Relaxed structures: Ba10Bi4O3

In Ba10Bi4O3, one Bi atom in 8 (9-fold site) was replaced by Si, In or Pb. All runs used one cell of 34 atoms, in which the atoms and the lattice relaxed.

Ba10Bi4O3 (I4/mmm), relaxed in r2SCAN:
{"group": "I4/mmm", "cell": {"a": 5.409, "c": 40.085}, "sites": [["Ba", "4c", 0, 0.5, 0], ["Ba", "4e", 0, 0, 0.0681], ["Ba", "4e", 0, 0, 0.2126], ["Ba", "8g", 0, 0.5, 0.1369], ["Bi", "4e", 0, 0, 0.3016], ["Bi", "4e", 0, 0, 0.432], ["O", "2a", 0, 0, 0], ["O", "4e", 0, 0, 0.1372]]}

Ba10Bi4O3 (I4/mmm), relaxed in PBEsol:
{"group": "I4/mmm", "cell": {"a": 5.337, "c": 39.401}, "sites": [["Ba", "4c", 0, 0.5, 0], ["Ba", "4e", 0, 0, 0.0681], ["Ba", "4e", 0, 0, 0.2121], ["Ba", "8g", 0, 0.5, 0.1369], ["Bi", "4e", 0, 0, 0.3016], ["Bi", "4e", 0, 0, 0.4321], ["O", "2a", 0, 0, 0], ["O", "4e", 0, 0, 0.1381]]}

Ba10Bi4O3 (I4/mmm), relaxed in HSE06:
{"group": "I4/mmm", "cell": {"a": 5.389, "c": 40.279}, "sites": [["Ba", "4c", 0, 0.5, 0], ["Ba", "4e", 0, 0, 0.0681], ["Ba", "4e", 0, 0, 0.2137], ["Ba", "8g", 0, 0.5, 0.1368], ["Bi", "4e", 0, 0, 0.3018], ["Bi", "4e", 0, 0, 0.4322], ["O", "2a", 0, 0, 0], ["O", "4e", 0, 0, 0.1352]]}

Si substituting for Bi (9-fold site) in Ba10Bi4O3 (I4/mmm), 1 in 8, relaxed in r2SCAN:
34
Lattice="-5.3902 5.3902 0 -5.3901 -5.3901 0 2.695 2.695 20.135" pbc="T T T"
Bi -2.695 -2.695 2.734
Ba 0 0 2.71
Bi -2.695 2.695 2.733
Ba -5.39 0 2.768
O 0 0 5.28
O -5.39 0 5.444
Ba -5.39 -2.719 5.558
Ba -8.109 0 5.558
Ba -2.671 0 5.558
Ba -5.39 2.719 5.558
Bi -2.695 -2.695 8.024
Bi -2.695 2.695 8.024
Ba -5.39 0 8.638
Ba 0 0 9.088
Ba -2.695 -2.695 11.59
Ba -2.695 2.695 11.586
Bi -5.39 0 12.135
Si 0 0 12.366
Ba -2.643 -0.001 14.511
Ba 0.001 2.643 14.511
Ba -5.391 2.748 14.511
Ba -2.748 5.391 14.511
O -2.695 -2.695 14.59
O -2.695 2.695 14.608
Ba -2.695 -2.695 17.319
Ba -2.695 2.695 17.318
Bi -5.39 0 17.419
Bi 0 0 17.418
O -2.695 -2.695 20.06
Ba -2.696 0.003 20.115
Ba -5.387 2.694 20.115
O -2.695 2.695 20.11
Ba -0.003 2.696 20.115
Ba -2.694 5.387 20.115

Si substituting for Bi (9-fold site) in Ba10Bi4O3 (I4/mmm), 1 in 8, relaxed in PBEsol:
34
Lattice="-5.3174 5.3174 0 -5.3173 -5.3173 0 2.6586 2.6586 19.7914" pbc="T T T"
Bi -2.659 -2.659 2.687
Ba -5.317 0 2.722
Ba 0 0 2.66
Bi -2.659 2.659 2.686
O 0 0 5.206
O -5.317 0 5.38
Ba -5.317 -2.682 5.471
Ba -8 0 5.471
Ba -2.635 0 5.471
Ba -5.318 2.683 5.471
Bi -2.659 -2.659 7.892
Bi -2.659 2.659 7.893
Ba -5.317 0 8.472
Ba 0 0 8.927
Ba -2.659 -2.659 11.419
Ba -2.659 2.659 11.416
Bi -5.317 0 11.926
Si 0 0 12.166
O -2.659 -2.659 14.295
Ba -2.608 0 14.269
Ba 0 2.608 14.269
Ba -5.318 2.709 14.269
O -2.659 2.659 14.316
Ba -2.709 5.318 14.269
Ba -2.659 -2.659 17.015
Ba -2.659 2.659 17.017
Bi -5.317 0 17.116
Bi 0 0 17.118
O -2.659 -2.659 19.707
Ba -2.659 0.003 19.767
Ba -5.314 2.658 19.767
O -2.659 2.659 19.764
Ba -0.003 2.659 19.767
Ba -2.658 5.314 19.767

Si substituting for Bi (9-fold site) in Ba10Bi4O3 (I4/mmm), 1 in 8, relaxed in HSE06:
34
Lattice="-5.3747 5.3747 0 -5.3746 -5.3746 0 2.6873 2.6873 20.1955" pbc="T T T"
Bi -2.687 -2.687 2.734
Ba 0 0 2.719
Bi -2.687 2.687 2.733
Ba -5.375 0 2.773
O 0 0 5.261
O -5.375 0 5.407
Ba -5.375 -2.71 5.566
Ba -8.085 0 5.566
Ba -2.665 0 5.566
Ba -5.375 2.71 5.566
Bi -2.687 -2.687 8.041
Bi -2.687 2.687 8.041
Ba -5.375 0 8.702
Ba 0 0 9.141
Ba -2.687 -2.687 11.595
Ba -2.687 2.687 11.59
Bi -5.375 0 12.184
Si 0 0 12.413
Ba -2.635 -0.001 14.558
Ba 0.001 2.635 14.558
Ba -5.375 2.74 14.558
Ba -2.74 5.375 14.558
O -2.687 -2.687 14.683
O -2.687 2.687 14.7
Ba -2.687 -2.687 17.377
Ba -2.687 2.687 17.373
Bi -5.375 0 17.477
Bi 0 0 17.477
O -2.687 -2.687 20.122
Ba -2.689 0.003 20.176
Ba -5.372 2.685 20.176
O -2.687 2.687 20.166
Ba -0.003 2.689 20.176
Ba -2.685 5.372 20.176

In substituting for Bi (9-fold site) in Ba10Bi4O3 (I4/mmm), 1 in 8, relaxed in r2SCAN:
34
Lattice="-5.3863 5.3863 0 -5.3863 -5.3863 0 2.6932 2.6932 20.5736" pbc="T T T"
Ba -5.387 -2.691 0.003
Ba -8.078 -0.001 0.003
O -5.386 0 0.022
Ba -2.695 0.001 0.003
Ba -5.386 2.691 0.003
Bi -2.693 -2.693 2.77
Ba -5.386 0 2.811
Ba 0 0 2.776
Bi -2.693 2.693 2.767
O 0 0 5.335
O -5.386 0 5.422
Ba -5.386 -2.706 5.648
Ba -8.092 0 5.648
Ba -2.681 0 5.648
Ba -5.387 2.706 5.648
Bi -2.693 -2.693 8.103
Bi -2.693 2.693 8.103
Ba -5.386 0 8.927
Ba 0 0 9.081
Ba -2.693 -2.693 11.717
Ba -2.693 2.693 11.713
Bi -5.386 0 12.43
In 0 0 12.51
Ba -2.676 -0.001 14.866
Ba -5.387 2.71 14.866
Ba 0.001 2.676 14.866
Ba -2.71 5.387 14.866
O -2.693 -2.693 15.135
O -2.693 2.693 15.144
Ba -2.693 -2.693 17.727
Ba -2.693 2.693 17.725
Bi -5.386 0 17.882
Bi 0 0 17.875
O -2.693 -2.693 20.563

In substituting for Bi (9-fold site) in Ba10Bi4O3 (I4/mmm), 1 in 8, relaxed in PBEsol:
34
Lattice="-5.319 5.319 0 -5.3191 -5.3191 0 2.6595 2.6595 20.1073" pbc="T T T"
Bi -2.66 -2.66 2.708
Ba -5.319 0 2.746
Ba 0 0 2.712
Bi -2.66 2.659 2.706
O -5.319 0 5.344
O 0 0 5.257
Ba -5.319 -2.671 5.532
Ba -7.99 0 5.532
Ba -2.648 0 5.532
Ba -5.319 2.671 5.532
Bi -2.66 -2.66 7.946
Bi -2.659 2.66 7.946
Ba -5.319 0 8.7
Ba 0 0 8.838
Ba -2.66 -2.66 11.528
Ba -2.659 2.659 11.522
Bi -5.319 0 12.15
In 0 0 12.23
Ba -2.648 0 14.549
Ba 0 2.648 14.549
Ba -5.319 2.671 14.549
Ba -2.671 5.319 14.549
O -2.66 -2.66 14.698
O -2.659 2.659 14.712
Ba -2.66 -2.66 17.318
Ba -2.659 2.659 17.319
Bi -5.319 0 17.442
Bi 0 0 17.441
O -2.66 -2.66 20.073
Ba -2.66 0.002 20.096
Ba -5.317 2.659 20.096
O -2.66 2.659 20.105
Ba -0.002 2.66 20.096
Ba -2.659 5.317 20.096

In substituting for Bi (9-fold site) in Ba10Bi4O3 (I4/mmm), 1 in 8, relaxed in HSE06:
34
Lattice="-5.3713 5.3713 0 -5.3714 -5.3714 0 2.6857 2.6857 20.6865" pbc="T T T"
Ba -5.372 -2.684 0.017
Ba -8.056 -0.001 0.017
O -5.371 0 0.037
Ba -2.687 0 0.017
O 0 0 0.012
Ba -5.371 2.684 0.017
Bi -2.686 -2.686 2.779
Ba -5.371 0 2.819
Ba 0 0 2.792
Bi -2.686 2.686 2.776
O 0 0 5.335
O -5.371 0 5.405
Ba -5.371 -2.696 5.657
Ba -8.067 0 5.657
Ba -2.675 0 5.657
Ba -5.372 2.696 5.657
Bi -2.686 -2.686 8.119
Bi -2.686 2.686 8.119
Ba -5.371 0 9.008
Ba 0 0 9.129
Ba -2.686 -2.686 11.724
Ba -2.686 2.686 11.722
Bi -5.371 0 12.511
In 0 0 12.569
Ba -2.669 -0.001 14.952
Ba -5.372 2.702 14.952
Ba 0.001 2.669 14.952
Ba -2.702 5.372 14.952
O -2.686 -2.686 15.29
O -2.686 2.686 15.296
Ba -2.686 -2.686 17.836
Ba -2.686 2.686 17.833
Bi -5.371 0 17.998
Bi 0 0 17.996

Pb substituting for Bi (9-fold site) in Ba10Bi4O3 (I4/mmm), 1 in 8, relaxed in r2SCAN:
34
Lattice="-5.3983 5.3983 0 -5.3983 -5.3983 0 2.6991 2.6991 20.3096" pbc="T T T"
Ba -5.399 -2.698 0.01
Ba -8.096 -0.001 0.01
O -5.398 0 0.019
Ba -2.7 0.001 0.01
Ba -5.397 2.698 0.01
Bi -2.699 -2.699 2.749
Bi -2.699 2.699 2.748
Ba -5.398 0 2.778
Ba 0 0 2.755
O 0 0 5.382
O -5.398 0 5.467
Ba -5.398 -2.708 5.559
Ba -8.106 0 5.559
Ba -2.69 0 5.559
Ba -5.398 2.708 5.559
Bi -2.699 -2.699 8.023
Bi -2.699 2.699 8.023
Ba -5.398 0 8.695
Ba 0 0 8.832
Ba -2.699 -2.699 11.591
Ba -2.699 2.699 11.587
Bi -5.398 0 12.255
Pb 0 0 12.304
Ba -2.686 0 14.706
Ba -5.398 2.712 14.706
Ba 0 2.686 14.706
Ba -2.712 5.398 14.706
O -2.699 -2.699 14.878
O -2.699 2.699 14.888
Ba -2.699 -2.699 17.529
Ba -2.699 2.699 17.529
Bi -5.398 0 17.608
Bi 0 0 17.6
O -2.699 -2.699 20.302

Pb substituting for Bi (9-fold site) in Ba10Bi4O3 (I4/mmm), 1 in 8, relaxed in PBEsol:
34
Lattice="-5.3299 5.3299 0 -5.33 -5.33 0 2.665 2.665 19.9052" pbc="T T T"
Ba -5.331 -2.664 0.006
Ba -7.994 -0.001 0.006
O -5.33 0 0.014
Ba -2.666 0.001 0.006
Ba -5.329 2.664 0.006
Bi -2.665 -2.665 2.695
Ba -5.33 0 2.727
Ba 0 0 2.706
Bi -2.665 2.665 2.694
O 0 0 5.327
O -5.33 0 5.411
Ba -5.33 -2.673 5.458
Ba -8.003 0 5.458
Ba -2.657 0 5.458
Ba -5.33 2.673 5.458
Bi -2.665 -2.665 7.872
Bi -2.665 2.665 7.872
Ba -5.33 0 8.496
Ba 0 0 8.614
Ba -2.665 -2.665 11.406
Ba -2.665 2.665 11.401
Bi -5.33 0 12.008
Pb 0 0 12.052
Ba -2.656 0 14.414
Ba -5.33 2.674 14.414
Ba 0 2.656 14.414
Ba -2.674 5.33 14.414
O -2.665 -2.665 14.515
O -2.665 2.665 14.527
Ba -2.665 -2.665 17.169
Bi 0 0 17.244
Ba -2.665 2.665 17.171
Bi -5.33 0 17.252
O -2.665 -2.665 19.893

Pb substituting for Bi (9-fold site) in Ba10Bi4O3 (I4/mmm), 1 in 8, relaxed in HSE06:
34
Lattice="-5.3776 5.3776 0 -5.3776 -5.3776 0 2.6888 2.6888 20.4575" pbc="T T T"
Ba -5.38 -2.688 0.011
Ba -8.066 -0.002 0.011
O -5.378 0 0.019
Ba -2.69 0.002 0.011
O 0 0 -0.002
Ba -5.376 2.688 0.011
Bi -2.689 -2.689 2.759
Ba -5.378 0 2.788
Ba 0 0 2.769
Bi -2.689 2.689 2.759
O -5.378 0 5.422
O 0 0 5.358
Ba -5.378 -2.697 5.584
Ba -8.074 0 5.584
Ba -2.681 0 5.584
Ba -5.377 2.696 5.584
Bi -2.689 -2.689 8.067
Bi -2.689 2.689 8.067
Ba -5.378 0 8.814
Ba 0 0 8.926
Ba -2.689 -2.689 11.625
Ba -2.689 2.689 11.623
Bi -5.378 0 12.361
Pb 0 0 12.398
Ba -2.677 0 14.828
Ba -5.378 2.701 14.828
Ba 0 2.677 14.828
Ba -2.701 5.378 14.828
O -2.689 -2.689 15.065
O -2.689 2.689 15.071
Ba -2.689 -2.689 17.668
Bi -5.378 0 17.744
Bi 0 0 17.739
Ba -2.689 2.689 17.667
